Relaxed structures: HfC

Biaxial strain was applied to HfC in the (111) plane. Positive strain is tensile. The atoms and the rest of the lattice relaxed, so that the only stress is the imposed one.

HfC (Fm-3m), relaxed in SG4 (VASP):
{"group": "Fm-3m", "cell": {"a": 4.604}, "sites": [["C", "4b", 0, 0, 0.5], ["Hf", "4a", 0, 0, 0]]}

HfC (Fm-3m), relaxed in WC (Quantum ESPRESSO):
{"group": "Fm-3m", "cell": {"a": 4.619}, "sites": [["C", "4b", 0, 0, 0.5], ["Hf", "4a", 0, 0, 0]]}

HfC (Fm-3m), relaxed in HISS+SOC (our DFT code):
{"group": "Fm-3m", "cell": {"a": 4.63}, "sites": [["C", "4b", 0, 0, 0.5], ["Hf", "4a", 0, 0, 0]]}

HfC (Fm-3m), +1% biaxial strain in the (111) plane, relaxed in r2SCAN (our DFT code):
{"group": "R-3m", "cell": {"a": 3.314, "c": 8.0}, "sites": [["C", "3b", 0, 0, 0.5], ["Hf", "3a", 0, 0, 0]]}

HfC (Fm-3m), +1% biaxial strain in the (111) plane, relaxed in PBEsol (our DFT code):
{"group": "R-3m", "cell": {"a": 3.29, "c": 7.937}, "sites": [["C", "3b", 0, 0, 0.5], ["Hf", "3a", 0, 0, 0]]}

HfC (Fm-3m), +1% biaxial strain in the (111) plane, relaxed in SG4 (VASP):
{"group": "R-3m", "cell": {"a": 3.288, "c": 7.929}, "sites": [["C", "3b", 0, 0, 0.5], ["Hf", "3a", 0, 0, 0]]}

HfC (Fm-3m), +1% biaxial strain in the (111) plane, relaxed in HSE06 (our DFT code):
{"group": "R-3m", "cell": {"a": 3.315, "c": 8.001}, "sites": [["C", "3b", 0, 0, 0.5], ["Hf", "3a", 0, 0, 0]]}

HfC (Fm-3m), +1% biaxial strain in the (111) plane, relaxed in HISS+SOC (our DFT code):
{"group": "R-3m", "cell": {"a": 3.306, "c": 7.983}, "sites": [["C", "3b", 0, 0, 0.5], ["Hf", "3a", 0, 0, 0]]}

HfC (Fm-3m), +2% biaxial strain in the (111) plane, relaxed in r2SCAN (our DFT code):
{"group": "R-3m", "cell": {"a": 3.347, "c": 7.963}, "sites": [["C", "3b", 0, 0, 0.5], ["Hf", "3a", 0, 0, 0]]}

HfC (Fm-3m), +2% biaxial strain in the (111) plane, relaxed in PBEsol (our DFT code):
{"group": "R-3m", "cell": {"a": 3.323, "c": 7.894}, "sites": [["C", "3b", 0, 0, 0.5], ["Hf", "3a", 0, 0, 0]]}

HfC (Fm-3m), +2% biaxial strain in the (111) plane, relaxed in SG4 (VASP):
{"group": "R-3m", "cell": {"a": 3.32, "c": 7.885}, "sites": [["C", "3b", 0, 0, 0.5], ["Hf", "3a", 0, 0, 0]]}

HfC (Fm-3m), +2% biaxial strain in the (111) plane, relaxed in HSE06 (our DFT code):
{"group": "R-3m", "cell": {"a": 3.348, "c": 7.967}, "sites": [["C", "3b", 0, 0, 0.5], ["Hf", "3a", 0, 0, 0]]}

HfC (Fm-3m), +2% biaxial strain in the (111) plane, relaxed in HISS+SOC (our DFT code):
{"group": "R-3m", "cell": {"a": 3.339, "c": 7.95}, "sites": [["C", "3b", 0, 0, 0.5], ["Hf", "3a", 0, 0, 0]]}

HfC (Fm-3m), +3% biaxial strain in the (111) plane, relaxed in r2SCAN (our DFT code):
{"group": "R-3m", "cell": {"a": 3.38, "c": 7.923}, "sites": [["C", "3b", 0, 0, 0.5], ["Hf", "3a", 0, 0, 0]]}

HfC (Fm-3m), +3% biaxial strain in the (111) plane, relaxed in PBEsol (our DFT code):
{"group": "R-3m", "cell": {"a": 3.355, "c": 7.85}, "sites": [["C", "3b", 0, 0, 0.5], ["Hf", "3a", 0, 0, 0]]}

HfC (Fm-3m), +3% biaxial strain in the (111) plane, relaxed in SG4 (VASP):
{"group": "R-3m", "cell": {"a": 3.353, "c": 7.839}, "sites": [["C", "3b", 0, 0, 0.5], ["Hf", "3a", 0, 0, 0]]}

HfC (Fm-3m), +3% biaxial strain in the (111) plane, relaxed in WC (Quantum ESPRESSO):
{"group": "R-3m", "cell": {"a": 3.364, "c": 7.867}, "sites": [["C", "3b", 0, 0, 0.5], ["Hf", "3a", 0, 0, 0]]}

HfC (Fm-3m), +3% biaxial strain in the (111) plane, relaxed in HSE06 (our DFT code):
{"group": "R-3m", "cell": {"a": 3.381, "c": 7.931}, "sites": [["C", "3b", 0, 0, 0.5], ["Hf", "3a", 0, 0, 0]]}

HfC (Fm-3m), +3% biaxial strain in the (111) plane, relaxed in HISS+SOC (our DFT code):
{"group": "R-3m", "cell": {"a": 3.372, "c": 7.916}, "sites": [["C", "3b", 0, 0, 0.5], ["Hf", "3a", 0, 0, 0]]}

HfC (Fm-3m), +3% biaxial strain in the (111) plane, other dimensions held, relaxed in r2SCAN (our DFT code):
{"group": "R-3m", "cell": {"a": 3.38, "c": 8.038}, "sites": [["C", "3b", 0, 0, 0.5], ["Hf", "3a", 0, 0, 0]]}

HfC (Fm-3m), +3% biaxial strain in the (111) plane, other dimensions held, relaxed in PBEsol (our DFT code):
{"group": "R-3m", "cell": {"a": 3.355, "c": 7.98}, "sites": [["C", "3b", 0, 0, 0.5], ["Hf", "3a", 0, 0, 0]]}

HfC (Fm-3m), +3% biaxial strain in the (111) plane, other dimensions held, relaxed in SG4 (VASP):
{"group": "R-3m", "cell": {"a": 3.353, "c": 7.974}, "sites": [["C", "3b", 0, 0, 0.5], ["Hf", "3a", 0, 0, 0]]}

HfC (Fm-3m), +3% biaxial strain in the (111) plane, other dimensions held, relaxed in HSE06 (our DFT code):
{"group": "R-3m", "cell": {"a": 3.381, "c": 8.04}, "sites": [["C", "3b", 0, 0, 0.5], ["Hf", "3a", 0, 0, 0]]}

HfC (Fm-3m), +3% biaxial strain in the (111) plane, other dimensions held, relaxed in HISS+SOC (our DFT code):
{"group": "R-3m", "cell": {"a": 3.372, "c": 8.019}, "sites": [["C", "3b", 0, 0, 0.5], ["Hf", "3a", 0, 0, 0]]}
